Crystal record: HfPt2Ag (I4/mmm)

The starting structure is a calculated one from the Alexandria database (agm002247748).

Method
The geometry is from r2SCAN (our DFT code, 500 eV cutoff) under symmetry constraints. Values from the hybrid HSE06 (our DFT code) follow a separate relaxation.

Computing times, on virtual CPUs of a shared AMD EPYC server
Method | k-points | One run
r2SCAN (our DFT code) | 14×14×14 | 81 s on 1 CPU
LAK (VASP) | 14×14×14 | not given
HSE06 (our DFT code) | 11×11×11 | 27 s on 12 CPUs
HSEsol (our DFT code) | 11×11×11 | 29 s on 12 CPUs
One run is the wall time to compute the 4-atom cell from scratch, at fixed geometry with those k-points, plus any analysis of its bands, orbitals and charges, which differs between methods.

The plasma energy is the unscreened one, from the bands' slopes on the Fermi surface, which was sampled on a fine grid of its own, and not on the k-mesh. It is not the plasmon's energy, which is shifted by transitions between bands. Among metals that have been measured, Drude fits to optical data mostly come within 10% of such values for simple and noble metals. They are up to about 40% lower for transition metals and their compounds, and lower still for strongly correlated ones. The mean over directions is a root mean square. Spin-orbit coupling can matter with Hf and Pt: in tests on metals with 5d elements, it lowered the plasma energy by 5% typically and 17% at most. The resistivity is only the part that phonons cause in a perfect, ordered crystal, by the Boltzmann equation with harmonic phonons and no thermal expansion. In tests, half of 74 compounds measured 1.1 to 2 times r2SCAN's value, or 1.2 to 2.1 times PBEsol's, in part from their defects. A quarter measured more, carbides often several times as much, and a few about a third less than was computed. Spin-orbit coupling is left out, and can matter with Hf or Pt: in tests with Ta, W, Re, Ir and Pt, leaving it out put the resistivity 4 to 36% low. The mean over directions is the inverse of the mean conductivity, and is near a polycrystal's value. HSE06 tends to make a metal's bands too wide and its moments too large, so a GGA is often nearer to measurement.

Structure
The crystal is tetragonal (I4/mmm). Its primitive cell in POSCAR format:
HfPt2Ag
1.0
-2.0493 2.0493 3.9449
2.0493 -2.0493 3.9449
2.0493 2.0493 -3.9449
Ag Hf Pt
1 1 2
Direct
0.5 0.5 0
0 0 0
0.75 0.25 0.5
0.25 0.75 0.5

Properties
Formation energy (eV/atom): r2SCAN gives −0.821, HSE06 gives −0.885
Volume per atom (Å³): r2SCAN gives 16.57, HSE06 gives 16.57
Resistivity from phonons at 300 K (mean over directions), in μΩ cm: r2SCAN gives 8.4
Drude plasma energy (mean over directions), in eV: r2SCAN gives 4.94

It has no band gap in r2SCAN. It has none in HSE06 or HSEsol either.

Stability
At 0 K, r2SCAN finds no imaginary vibration in a supercell of 500 atoms.